Relaxed structures: Hf2SnSSe5

In Hf2SnSSe5, a fraction x of the Se atoms was replaced by Te. Every composition used one cell of 9 atoms with 5 of these sites, and the atoms and the lattice relaxed.

Hf2SnSSe5 (Cm), relaxed in rVV10:
{"group": "Cm", "cell": {"a": 6.678, "b": 11.434, "c": 6.135, "beta": 90.62}, "sites": [["Hf", "4b", 0.1625, 0.1622, 0.9841], ["S", "2a", 0.0085, 0, 0.7613], ["Se", "2a", 0.3199, 0, 0.2617], ["Se", "4b", 0.3427, 0.3255, 0.2574], ["Se", "4b", 0.499, 0.167, 0.7367], ["Sn", "2a", 0.1634, 0.5, 0.0205]]}

Hf2SnSTeSe4 (P1), relaxed in r2SCAN+D3(BJ) (doubtful: it relaxed to a cell whose proportions differ from the given one's by over 8%):
9
Lattice="5.6611 3.2803 0.1062 -5.7144 3.3717 -0.082 0.0899 0.0944 6.3769" pbc="T T T"
Sn -0.015 4.457 0.043
S -0.017 0.079 1.381
Se 1.91 3.277 1.601
Te -1.963 3.33 1.776
Se -3.681 2.349 4.785
Se 0.074 2.306 4.806
Se 3.851 2.275 4.869
Hf 1.895 1.231 6.377
Hf 3.898 4.405 6.424

Hf2SnSTe3Se2 (P1), relaxed in r2SCAN+D3(BJ):
9
Lattice="5.8407 3.4912 -0.1339 -5.7664 3.3641 0.1707 -0.1566 0.1094 6.6763" pbc="T T T"
Hf -1.803 1.109 0.258
Hf -3.844 4.444 0.338
S 0.063 0.14 1.474
Se -1.872 3.384 1.634
Te 1.887 3.542 1.749
Te -0.158 2.23 4.87
Te -3.915 2.412 5.031
Se 3.584 2.511 5.214
Sn -0.112 4.594 6.418

Hf2SnSTe4Se (P1), relaxed in r2SCAN+D3(BJ) (doubtful: it relaxed to a cell whose proportions differ from the given one's by over 8%):
9
Lattice="5.8527 3.4 -0.0168 -5.9316 3.5351 -0.0353 0.0024 0.0326 6.6462" pbc="T T T"
Hf 4 4.41 0.039
Hf 1.864 1.185 0.073
S 0.031 0.123 1.38
Te -2.013 3.496 1.708
Te 1.95 3.489 1.776
Te -0.044 2.259 4.835
Te -3.864 2.409 4.931
Se 3.787 2.314 5.145
Sn -0.085 4.652 6.525

Hf2SnSTe5 (Cm), relaxed in r2SCAN+D3(BJ):
{"group": "Cm", "cell": {"a": 7.034, "b": 11.894, "c": 6.671, "beta": 90.48}, "sites": [["Hf", "4b", 0.1596, 0.1552, 0.9728], ["S", "2a", 0.0222, 0, 0.7819], ["Sn", "2a", 0.1505, 0.5, 0.0323], ["Te", "2a", 0.3119, 0, 0.2687], ["Te", "4b", 0.0046, 0.3345, 0.7357], ["Te", "4b", 0.3435, 0.3218, 0.25]]}
